Crystal record: Mg4Hf2SiGeN8 (P1)

This crystal was built from Mg2SnSiN4 (Pc; itself made from MgSiN2 by substitution) by replacing 50% of the Si by Ge in an ordered pattern, then replacing Sn by Hf.

How was it computed?
Structure relaxed by PBEsol in the program VASP. Also run on that structure: the hybrid HSE06@PBE (GPAW). Relaxed separately: the machine-learned potential SevenNet-l3i5.

Computing times, on virtual CPUs of a shared server
Method | k-points | One run
PBEsol (VASP) | 5×4×5 | not given
GLLB-SC (GPAW) | 5×4×5 | 3.8 min on 8 CPUs
HSE06@PBE (GPAW) | 3×2×3 | 5.8 min on 4 CPUs
SevenNet-l3i5 | n/a | 1 s on 1 CPU
One run is the wall time to compute the 16-atom cell from scratch, at fixed geometry with those k-points, plus any analysis of its bands, orbitals and charges, which differs between methods.

Where are the atoms?
The crystal is triclinic, P1 (No. 1), with a = 5.546 Å, b = 5.619 Å, c = 6.730 Å, α = 90.0°, β = 90.0°, γ = 106.5°. Its sites are N (0.622, 0.386, 0.379), (0.106, 0.328, 0.126), (0.105, 0.880, 0.339), (0.120, 0.388, 0.619), (0.148, 0.892, 0.908), (0.607, 0.880, 0.649), (0.610, 0.348, 0.875), (0.670, 0.892, 0.103); Mg (0.004, 0.002, 0.631), (0.504, 0.002, 0.366), (0.496, 0.499, 0.120), (0.997, 0.498, 0.883); Ge (0.508, 0.003, 0.887); Si (0.009, 0.002, 0.118); Hf (0.997, 0.500, 0.363), (0.497, 0.501, 0.633).

What is known of its stability?
At 0 K, SevenNet-l3i5 finds no imaginary vibration at the zone centre.

What does the calculation predict?
Property | PBEsol | HSE06@PBE | SevenNet-l3i5
Band gap (eV) | 2.70 | 3.99 | n/a
Formation energy (eV/atom) | −1.146 | n/a | −1.062
Volume per atom (Å³) | 12.57 | n/a | 12.98
Bulk modulus (GPa) | n/a | n/a | 141

In PBEsol the gap is indirect; the valence edge is mainly N p. Local-orbital PBE in the program CP2K has no result, as it failed a test of convergence.